Relaxed structures: ZrTiPd

In ZrTiPd, every Pd atom was replaced by Zn, Pt or Au. Each began in the structure of ZrTiPd, and the atoms and the lattice relaxed within its symmetry.

ZrTiPd (I4mm), relaxed in r2SCAN (our DFT code):
{"group": "I4mm", "cell": {"a": 3.169, "c": 10.757}, "sites": [["Pd", "2a", 0, 0, 0.3203], ["Ti", "2a", 0, 0, 0.6806], ["Zr", "2a", 0, 0, 0.9996]]}

ZrTiPd (I4mm), relaxed in PBEsol (our DFT code):
{"group": "I4mm", "cell": {"a": 3.167, "c": 10.466}, "sites": [["Pd", "2a", 0, 0, 0.3216], ["Ti", "2a", 0, 0, 0.68], ["Zr", "2a", 0, 0, 0.999]]}

ZrTiPd (I4mm), relaxed in LDA (GPAW):
{"group": "I4mm", "cell": {"a": 3.128, "c": 10.416}, "sites": [["Pd", "2a", 0, 0, 0.3206], ["Ti", "2a", 0, 0, 0.6807], ["Zr", "2a", 0, 0, 0.9993]]}

ZrTiZn (I4mm), relaxed in PBEsol (our DFT code):
{"group": "I4mm", "cell": {"a": 3.132, "c": 10.827}, "sites": [["Ti", "2a", 0, 0, 0.6793], ["Zn", "2a", 0, 0, 0.3232], ["Zr", "2a", 0, 0, 0.9981]]}

ZrTiZn (I4mm), relaxed in LDA (GPAW):
{"group": "I4mm", "cell": {"a": 3.099, "c": 10.653}, "sites": [["Ti", "2a", 0, 0, 0.68], ["Zn", "2a", 0, 0, 0.3228], ["Zr", "2a", 0, 0, 0.9979]]}

ZrTiPt (I4mm), relaxed in PBEsol (our DFT code):
{"group": "I4mm", "cell": {"a": 3.237, "c": 10.002}, "sites": [["Pt", "2a", 0, 0, 0.3243], ["Ti", "2a", 0, 0, 0.6791], ["Zr", "2a", 0, 0, 0.9972]]}

ZrTiPt (I4mm), relaxed in LDA (GPAW):
{"group": "I4mm", "cell": {"a": 3.212, "c": 9.875}, "sites": [["Pt", "2a", 0, 0, 0.3246], ["Ti", "2a", 0, 0, 0.6787], ["Zr", "2a", 0, 0, 0.9973]]}

ZrTiAu (I4mm), relaxed in PBEsol (our DFT code):
{"group": "I4mm", "cell": {"a": 3.143, "c": 11.237}, "sites": [["Au", "2a", 0, 0, 0.319], ["Ti", "2a", 0, 0, 0.6777], ["Zr", "2a", 0, 0, 0.0039]]}

ZrTiAu (I4mm), relaxed in LDA (GPAW):
{"group": "I4mm", "cell": {"a": 3.115, "c": 11.14}, "sites": [["Au", "2a", 0, 0, 0.3193], ["Ti", "2a", 0, 0, 0.6775], ["Zr", "2a", 0, 0, 0.0039]]}

ZrTiAu (I4mm), held on the lattice of ZrTiPd, relaxed in r2SCAN (our DFT code):
{"group": "I4mm", "cell": {"a": 3.169, "c": 10.763}, "sites": [["Au", "2a", 0, 0, 0.3191], ["Ti", "2a", 0, 0, 0.6777], ["Zr", "2a", 0, 0, 0.0038]]}

ZrTiAu (I4mm), held on the lattice of ZrTiPd, relaxed in PBEsol (our DFT code):
{"group": "I4mm", "cell": {"a": 3.167, "c": 10.466}, "sites": [["Au", "2a", 0, 0, 0.3197], ["Ti", "2a", 0, 0, 0.6772], ["Zr", "2a", 0, 0, 0.0037]]}

ZrTiAu (I4mm), held on the lattice of ZrTiPd, relaxed in LDA (GPAW):
{"group": "I4mm", "cell": {"a": 3.128, "c": 10.416}, "sites": [["Au", "2a", 0, 0, 0.3199], ["Ti", "2a", 0, 0, 0.6768], ["Zr", "2a", 0, 0, 0.0039]]}
